Relaxed structures: Sn2S3Se

In Sn2S3Se, every Sn atom was replaced by Mo or W. Each began in the structure of Sn2S3Se, and the atoms and the lattice relaxed within its symmetry.

Sn2S3Se (Imm2), relaxed in r2SCAN:
{"group": "Imm2", "cell": {"a": 7.427, "b": 7.527, "c": 10.548}, "sites": [["S", "4c", 0.2416, 0, 0.6273], ["S", "4d", 0, 0.2397, 0.8688], ["S", "4d", 0, 0.2614, 0.3785], ["Se", "4c", 0.2424, 0, 0.128], ["Sn", "4c", 0.2487, 0, 0.8727], ["Sn", "4d", 0, 0.247, 0.6246]]}

Sn2S3Se (Imm2), relaxed in HSE06:
{"group": "Imm2", "cell": {"a": 7.413, "b": 7.52, "c": 10.536}, "sites": [["S", "4c", 0.2401, 0, 0.6282], ["S", "4d", 0, 0.2381, 0.868], ["S", "4d", 0, 0.2631, 0.3793], ["Se", "4c", 0.2437, 0, 0.1272], ["Sn", "4c", 0.2486, 0, 0.8727], ["Sn", "4d", 0, 0.247, 0.6246]]}

Mo2S3Se (Imm2), relaxed in r2SCAN:
{"group": "Imm2", "cell": {"a": 6.757, "b": 6.937, "c": 9.766}, "sites": [["Mo", "4c", 0.231, 0.5, 0.8513], ["Mo", "4d", 0, 0.3037, 0.6434], ["S", "4c", 0.2202, 0, 0.1134], ["S", "4d", 0, 0.2423, 0.3871], ["S", "4d", 0, 0.2489, 0.8819], ["Se", "4c", 0.2408, 0, 0.6229]]}

Mo2S3Se (Imm2), relaxed in PBEsol:
{"group": "Imm2", "cell": {"a": 6.655, "b": 6.874, "c": 9.542}, "sites": [["Mo", "4c", 0.2181, 0.5, 0.8536], ["Mo", "4d", 0, 0.2941, 0.641], ["S", "4c", 0.2237, 0, 0.1111], ["S", "4d", 0, 0.2333, 0.3838], ["S", "4d", 0, 0.2348, 0.8829], ["Se", "4c", 0.2476, 0.5, 0.1276]]}

Mo2S3Se (Imm2), relaxed in HSE06:
{"group": "Imm2", "cell": {"a": 6.656, "b": 6.902, "c": 9.803}, "sites": [["Mo", "4c", 0.2373, 0.5, 0.8506], ["Mo", "4d", 0, 0.3085, 0.644], ["S", "4c", 0.2156, 0, 0.1142], ["S", "4d", 0, 0.2479, 0.3909], ["S", "4d", 0, 0.253, 0.8812], ["Se", "4c", 0.2395, 0, 0.6191]]}

W2S3Se (Imm2), relaxed in r2SCAN:
{"group": "Imm2", "cell": {"a": 6.826, "b": 6.868, "c": 9.756}, "sites": [["S", "4c", 0.2189, 0, 0.8872], ["S", "4d", 0, 0.2427, 0.6138], ["S", "4d", 0, 0.2494, 0.1164], ["Se", "4c", 0.2415, 0, 0.3769], ["W", "4c", 0.2326, 0.5, 0.1491], ["W", "4d", 0, 0.3031, 0.3565]]}

W2S3Se (Imm2), relaxed in PBEsol:
{"group": "Imm2", "cell": {"a": 6.711, "b": 6.819, "c": 9.616}, "sites": [["S", "4c", 0.2165, 0, 0.1114], ["S", "4d", 0, 0.2423, 0.8845], ["S", "4d", 0, 0.2437, 0.3845], ["Se", "4c", 0.2464, 0, 0.6254], ["W", "4c", 0.2295, 0.5, 0.8524], ["W", "4d", 0, 0.3, 0.6418]]}

W2S3Se (Imm2), relaxed in HSE06:
{"group": "Imm2", "cell": {"a": 6.811, "b": 6.821, "c": 9.741}, "sites": [["S", "4c", 0.2186, 0, 0.8882], ["S", "4d", 0, 0.244, 0.6128], ["S", "4d", 0, 0.2522, 0.1151], ["Se", "4c", 0.2403, 0, 0.378], ["W", "4c", 0.2358, 0.5, 0.1508], ["W", "4d", 0, 0.3034, 0.3552]]}

W2S3Se (Imm2), held on the lattice of Sn2S3Se, relaxed in r2SCAN:
{"group": "Imm2", "cell": {"a": 7.427, "b": 7.527, "c": 10.547}, "sites": [["S", "4c", 0.2392, 0, 0.1245], ["S", "4d", 0, 0.2216, 0.3929], ["S", "4d", 0, 0.28, 0.8731], ["Se", "4c", 0.2108, 0, 0.6084], ["W", "4c", 0.2358, 0.5, 0.8521], ["W", "4d", 0, 0.3178, 0.6491]]}

W2S3Se (Imm2), held on the lattice of Sn2S3Se, relaxed in PBEsol:
{"group": "Imm2", "cell": {"a": 7.361, "b": 7.47, "c": 10.462}, "sites": [["S", "4c", 0.2386, 0, 0.1236], ["S", "4d", 0, 0.2195, 0.396], ["S", "4d", 0, 0.2757, 0.8734], ["Se", "4c", 0.2091, 0, 0.6077], ["W", "4c", 0.2318, 0.5, 0.8518], ["W", "4d", 0, 0.3143, 0.6475]]}

W2S3Se (Imm2), held on the lattice of Sn2S3Se, relaxed in HSE06 (doubtful: this method may have relaxed the cell to another structure than the given one):
{"group": "Imm2", "cell": {"a": 7.413, "b": 7.519, "c": 10.536}, "sites": [["S", "4c", 0.2366, 0, 0.1298], ["S", "4d", 0, 0.2235, 0.389], ["S", "4d", 0, 0.2723, 0.8745], ["Se", "4c", 0.1749, 0, 0.6027], ["W", "4c", 0.2206, 0.5, 0.8538], ["W", "4d", 0, 0.3253, 0.6502]]}
